Relaxed structures: Li2La2Ti3O10

In Li2La2Ti3O10 at 4 GPa, every O atom was replaced by S or Se. Each began in the structure of Li2La2Ti3O10, and the atoms and the lattice relaxed at 4 GPa within its symmetry.

Li2La2Ti3S10 (I4/mmm), at 4 GPa, relaxed in PBEsol (VASP):
{"group": "I4/mmm", "cell": {"a": 4.697, "c": 27.624}, "sites": [["La", "4e", 0, 0, 0.4145], ["Li", "4d", 0, 0.5, 0.25], ["S", "4c", 0, 0.5, 0], ["S", "4e", 0, 0, 0.082], ["S", "4e", 0, 0, 0.25], ["S", "8g", 0, 0.5, 0.153], ["Ti", "2a", 0, 0, 0], ["Ti", "4e", 0, 0, 0.171]]}

Li2La2Ti3Se10 (I4/mmm), at 4 GPa, relaxed in PBEsol (VASP):
{"group": "I4/mmm", "cell": {"a": 4.944, "c": 28.337}, "sites": [["La", "4e", 0, 0, 0.4158], ["Li", "4d", 0, 0.5, 0.25], ["Se", "4c", 0, 0.5, 0], ["Se", "4e", 0, 0, 0.0836], ["Se", "4e", 0, 0, 0.2559], ["Se", "8g", 0, 0.5, 0.1524], ["Ti", "2a", 0, 0, 0], ["Ti", "4e", 0, 0, 0.1746]]}
